Relaxed structures: Al4C3

In Al4C3, one Al atom in 36 (4-fold site) was replaced by V, Cr or Ir. All runs used one cell of 63 atoms, in which the atoms and the lattice relaxed.

V substituting for Al (4-fold site) in Al4C3 (R-3m), 1 in 36, spin-polarized, relaxed in HSE06:
63
Lattice="5.0085 0.9639 8.301 -5.0085 0.9639 8.301 5.0085 -8.6744 -0.0001" pbc="T T T"
C 3.341 -7.71 2.905
C 1.722 -4.79 2.902
C 0 -1.926 2.905
Al 1.676 -2.875 3.25
Al 0 0.001 3.245
Al 3.357 -5.786 3.251
Al 1.668 -4.821 5.036
Al 3.339 -7.71 5.073
Al 6.678 -7.71 5.073
Al 5.008 -4.817 5.073
Al 0 -1.928 5.066
Al 3.342 -1.929 5.073
C 3.341 -5.782 5.407
C 6.676 -5.782 5.407
C 1.669 -2.89 5.396
C 5.008 -2.893 5.411
C 0 -0.001 5.399
C 3.339 0 5.397
Al 0 -5.782 7.286
Al 3.33 -5.785 7.318
Al 6.687 -5.785 7.318
Al -1.663 -2.893 7.304
Al 1.663 -2.893 7.304
Al 5.008 -2.886 7.324
Al -3.341 0.003 7.307
Al 0 -0.006 7.308
Al 3.341 0.003 7.307
C 0 -7.709 8.3
C -1.664 -4.82 8.297
C 1.664 -4.82 8.297
C -3.338 -1.925 8.299
C 0 -1.929 8.302
C 3.338 -1.925 8.299
C -1.672 0.961 8.299
C 1.672 0.961 8.299
C 5.008 -4.818 8.352
Al 5.008 -6.775 9.289
Al 1.663 -6.746 9.294
Al 8.354 -6.746 9.294
Al 0 -3.86 9.294
Al 3.313 -3.841 9.291
Al 6.703 -3.841 9.291
Al -1.671 -0.964 9.295
Al 1.671 -0.964 9.295
Al 5.008 -0.961 9.295
C 5.008 -6.805 11.201
C 1.668 -6.747 11.206
C 0 -3.853 11.207
C 3.287 -3.827 11.203
C -1.667 -0.965 11.206
C 1.667 -0.965 11.206
V 5.008 -4.819 11.447
Al 0 -1.928 11.542
Al 1.651 -4.823 11.552
Al 3.332 -1.911 11.551
Al -1.682 0.951 11.551
Al 1.682 0.951 11.551
Al 5.008 -6.744 13.334
Al 3.341 -3.857 13.337
Al 1.667 -0.965 13.374
C 5.008 -4.819 13.673
C 3.339 -1.927 13.697
C 1.669 0.964 13.698

V substituting for Al (4-fold site) in Al4C3 (R-3m), 1 in 36, spin-polarized, relaxed in PBEsol:
63
Lattice="5.009 0.9658 8.3107 -5.009 0.9658 8.3107 5.009 -8.6868 -0.0006" pbc="T T T"
C 1.67 -2.896 0.001
C 3.342 -7.721 2.906
C 1.678 -4.823 2.917
C 0 -1.928 2.906
Al 3.356 -5.801 3.25
Al 1.67 -2.878 3.248
Al 0 -0.001 3.239
Al 3.342 -7.723 5.081
Al 6.676 -7.723 5.081
Al 1.684 -4.817 5.068
Al 5.009 -4.821 5.081
Al 0 -1.928 5.08
Al 3.344 -1.932 5.08
C 3.343 -5.793 5.403
C 6.675 -5.793 5.403
C 1.67 -2.894 5.398
C 5.009 -2.897 5.407
C 0 -0.002 5.405
C 3.337 -0.002 5.4
Al 0 -5.793 7.294
Al 3.33 -5.799 7.326
Al 6.688 -5.799 7.326
Al -1.665 -2.896 7.321
Al 1.665 -2.896 7.321
Al 5.009 -2.886 7.327
Al -3.341 0.006 7.323
Al 0 -0.001 7.325
Al 3.341 0.006 7.323
C 1.667 -4.828 8.302
C 5.009 -4.826 8.335
C 0 -1.93 8.308
C 3.339 -1.931 8.312
C -1.669 0.967 8.314
C 1.669 0.967 8.314
Al 1.663 -6.753 9.294
Al 5.009 -6.758 9.291
Al 8.355 -6.753 9.294
Al 0 -3.864 9.293
Al 3.339 -3.857 9.289
Al 6.679 -3.857 9.289
Al -1.668 -0.966 9.297
Al 1.668 -0.966 9.297
Al 5.009 -0.965 9.296
C 1.667 -6.756 11.217
C 5.009 -6.759 11.228
C 0 -3.857 11.216
C 3.331 -3.857 11.227
C -1.666 -0.965 11.219
C 1.666 -0.965 11.219
Al 0 -1.931 11.548
Al 1.653 -4.835 11.56
V 5.009 -4.819 11.55
Al 3.339 -1.913 11.559
Al -1.685 0.958 11.558
Al 1.685 0.958 11.558
Al 5.009 -6.769 13.373
Al 3.325 -3.851 13.379
Al 1.665 -0.966 13.391
C 5.009 -4.825 13.656
C 3.339 -1.928 13.709
C 1.672 0.964 13.711
C 5.009 -6.75 16.61
C 3.342 -3.862 16.613

V substituting for Al (4-fold site) in Al4C3 (R-3m), 1 in 36, spin-polarized, relaxed in r2SCAN:
63
Lattice="5.0152 0.9653 8.307 -5.0152 0.9653 8.307 5.0152 -8.686 -0.0001" pbc="T T T"
C 3.345 -7.721 2.908
C 1.723 -4.797 2.905
C 0 -1.928 2.908
Al 0 0.001 3.249
Al 3.362 -5.795 3.256
Al 1.678 -2.877 3.255
Al 1.669 -4.828 5.036
Al 3.343 -7.72 5.076
Al 6.687 -7.72 5.076
Al 5.015 -4.823 5.076
Al 0 -1.93 5.07
Al 3.346 -1.932 5.076
C 3.345 -5.79 5.409
C 6.685 -5.79 5.409
C 1.672 -2.895 5.399
C 5.015 -2.897 5.414
C 0 -0.001 5.403
C 3.344 0 5.4
Al 0 -5.79 7.29
Al 3.332 -5.794 7.323
Al 6.699 -5.794 7.323
Al -1.666 -2.897 7.31
Al 1.666 -2.897 7.31
Al 5.015 -2.888 7.329
Al -3.347 0.004 7.312
Al 0 -0.005 7.314
Al 3.347 0.004 7.312
C 0 -7.719 8.307
C -1.667 -4.827 8.303
C 1.667 -4.827 8.303
C -3.343 -1.927 8.305
C 0 -1.931 8.308
C 3.343 -1.927 8.305
C -1.675 0.963 8.305
C 1.675 0.963 8.305
C 5.015 -4.824 8.357
Al 1.665 -6.754 9.3
Al 5.015 -6.779 9.295
Al 8.365 -6.754 9.3
Al 0 -3.865 9.3
Al 3.322 -3.848 9.297
Al 6.709 -3.848 9.297
Al -1.673 -0.966 9.301
Al 1.673 -0.966 9.301
Al 5.015 -0.963 9.302
C 1.67 -6.755 11.215
C 5.015 -6.813 11.21
C 0 -3.858 11.216
C 3.292 -3.832 11.212
C -1.669 -0.966 11.215
C 1.669 -0.966 11.215
V 5.015 -4.825 11.452
Al 1.653 -4.83 11.563
Al 0 -1.931 11.553
Al 3.337 -1.912 11.562
Al -1.685 0.952 11.562
Al 1.685 0.952 11.562
Al 5.015 -6.751 13.341
Al 3.347 -3.862 13.343
Al 1.669 -0.966 13.383
C 5.015 -4.825 13.68
C 3.344 -1.929 13.706
C 1.671 0.965 13.707

Cr substituting for Al (4-fold site) in Al4C3 (R-3m), 1 in 36, spin-polarized, relaxed in HSE06:
63
Lattice="4.9962 0.9617 8.3341 -4.9962 0.9617 8.3341 4.9962 -8.6542 -0.0001" pbc="T T T"
C 0 -0.006 0.015
C 3.331 -7.694 2.916
C 1.677 -4.799 2.906
C 0 -1.923 2.917
Al 3.341 -5.775 3.266
Al 1.665 -2.873 3.266
Al 0 -0.001 3.254
Al 3.331 -7.694 5.09
Al 6.662 -7.694 5.09
Al 1.648 -4.816 5.076
Al 4.996 -4.806 5.097
Al 0 -1.923 5.095
Al 3.332 -1.923 5.092
C 3.327 -5.769 5.411
C 6.666 -5.769 5.411
C 1.666 -2.887 5.422
C 4.996 -2.882 5.417
C 0 0 5.427
C 3.334 0.001 5.419
Al 3.32 -5.769 7.326
Al 6.672 -5.769 7.326
Al -1.667 -2.891 7.34
Al 1.667 -2.891 7.34
Al 4.996 -2.878 7.331
Al -3.338 0.004 7.337
Al 0 0.002 7.343
Al 3.338 0.004 7.337
Al 0 -5.772 7.37
C 3.327 -7.69 8.329
C 6.665 -7.69 8.329
C 1.672 -4.808 8.345
C 4.996 -4.808 8.287
C 8.32 -4.808 8.345
C 0 -1.924 8.335
C 3.334 -1.922 8.329
C 6.658 -1.922 8.329
Al 1.673 -6.733 9.334
Al 4.996 -6.711 9.313
Al 8.319 -6.733 9.334
Al 3.344 -3.855 9.319
Al 6.648 -3.855 9.319
Al 0 -3.84 9.336
Al -1.669 -0.963 9.328
Al 1.669 -0.963 9.328
Al 4.996 -0.962 9.333
C 1.665 -6.732 11.25
C 4.996 -6.746 11.236
C 0 -3.843 11.25
C 3.319 -3.837 11.24
C -1.665 -0.962 11.246
C 1.665 -0.962 11.246
Cr 4.996 -4.808 11.493
Al 1.655 -4.813 11.6
Al 0 -1.922 11.593
Al 3.331 -1.911 11.601
Al -1.674 0.955 11.599
Al 1.674 0.955 11.599
Al 4.996 -6.713 13.411
Al 3.348 -3.855 13.41
Al 1.664 -0.962 13.426
C 4.996 -4.809 13.797
C 3.33 -1.925 13.757
C 1.662 0.963 13.753

Cr substituting for Al (4-fold site) in Al4C3 (R-3m), 1 in 36, spin-polarized, relaxed in PBEsol:
63
Lattice="5.0031 0.9647 8.3214 -5.0031 0.9647 8.3214 5.0031 -8.6718 -0.0013" pbc="T T T"
C 3.338 -7.708 2.906
C 1.644 -4.831 2.921
C 0 -1.924 2.908
Al 0 0 3.242
Al 3.345 -5.792 3.254
Al 1.662 -2.876 3.255
Al 3.339 -7.71 5.085
Al 6.668 -7.71 5.085
Al 1.682 -4.809 5.081
Al 5.003 -4.813 5.089
Al 0 -1.922 5.092
Al 3.339 -1.928 5.085
C 3.337 -5.784 5.402
C 6.669 -5.784 5.402
C 1.668 -2.888 5.409
C 5.003 -2.89 5.406
C 0 0.001 5.414
C 3.333 -0.001 5.408
Al 0 -5.787 7.315
Al 3.325 -5.789 7.325
Al 6.681 -5.789 7.325
Al -1.669 -2.89 7.335
Al 1.669 -2.89 7.335
Al 5.003 -2.876 7.327
Al -3.338 0.005 7.334
Al 0 0.005 7.339
Al 3.338 0.005 7.334
C 3.336 -7.702 8.323
C 6.67 -7.702 8.323
C 1.668 -4.821 8.31
C 5.003 -4.817 8.31
C 0 -1.926 8.318
C 3.339 -1.928 8.322
C 6.667 -1.928 8.322
Al 1.663 -6.741 9.303
Al 5.003 -6.724 9.3
Al 8.343 -6.741 9.303
Al 0 -3.855 9.303
Al 3.353 -3.861 9.296
Al 6.653 -3.861 9.296
Al -1.666 -0.964 9.308
Al 1.666 -0.964 9.308
Al 5.003 -0.963 9.306
C 1.666 -6.743 11.227
C 5.003 -6.713 11.245
C 0 -3.85 11.228
C 3.359 -3.866 11.242
C -1.666 -0.963 11.232
C 1.666 -0.963 11.232
Al 1.658 -4.827 11.575
Cr 5.003 -4.814 11.607
Al 0 -1.927 11.566
Al 3.341 -1.912 11.576
Al -1.683 0.963 11.573
Al 1.683 0.963 11.573
Al 5.003 -6.759 13.399
Al 3.321 -3.844 13.402
Al 1.665 -0.963 13.407
C 5.003 -4.816 13.679
C 3.335 -1.924 13.731
C 1.67 0.964 13.73
C 5.003 -6.738 16.631
C 3.335 -3.856 16.631

Cr substituting for Al (4-fold site) in Al4C3 (R-3m), 1 in 36, spin-polarized, relaxed in r2SCAN:
63
Lattice="5.0035 0.9633 8.337 -5.0035 0.9633 8.337 5.0035 -8.6667 -0.0003" pbc="T T T"
C 0 -0.004 0.009
C 3.337 -7.705 2.915
C 1.68 -4.806 2.913
C 0 -1.925 2.918
Al 3.348 -5.785 3.27
Al 1.667 -2.874 3.27
Al 0 -0.001 3.256
Al 3.336 -7.706 5.09
Al 6.671 -7.706 5.09
Al 1.657 -4.82 5.074
Al 5.004 -4.812 5.1
Al 0 -1.925 5.098
Al 3.337 -1.926 5.092
C 3.332 -5.779 5.411
C 6.675 -5.779 5.411
C 1.668 -2.89 5.425
C 5.004 -2.886 5.416
C 0 0.001 5.429
C 3.337 0.001 5.42
Al 3.324 -5.78 7.327
Al 6.683 -5.78 7.327
Al -1.672 -2.896 7.345
Al 1.672 -2.896 7.345
Al 5.004 -2.88 7.333
Al -3.343 0.005 7.34
Al 0 0.005 7.349
Al 3.343 0.005 7.34
Al 0 -5.782 7.36
C 3.332 -7.699 8.334
C 6.675 -7.699 8.334
C 1.674 -4.817 8.343
C 5.004 -4.815 8.285
C 8.333 -4.817 8.343
C 0 -1.926 8.338
C 3.341 -1.925 8.333
C 6.666 -1.925 8.333
Al 1.673 -6.741 9.334
Al 5.004 -6.711 9.322
Al 8.334 -6.741 9.334
Al 3.359 -3.866 9.326
Al 6.648 -3.866 9.326
Al 0 -3.848 9.336
Al -1.67 -0.964 9.331
Al 1.67 -0.964 9.331
Al 5.003 -0.964 9.334
C 5.004 -6.755 11.248
C 1.667 -6.742 11.252
C 0 -3.849 11.253
C 3.324 -3.842 11.251
C -1.667 -0.964 11.251
C 1.667 -0.964 11.251
Cr 5.004 -4.814 11.522
Al 1.656 -4.821 11.607
Al 0 -1.926 11.599
Al 3.337 -1.911 11.607
Al -1.68 0.956 11.604
Al 1.68 0.956 11.604
Al 5.004 -6.729 13.41
Al 3.346 -3.857 13.411
Al 1.667 -0.963 13.429
C 5.004 -4.815 13.777
C 3.335 -1.927 13.762
C 1.666 0.964 13.757
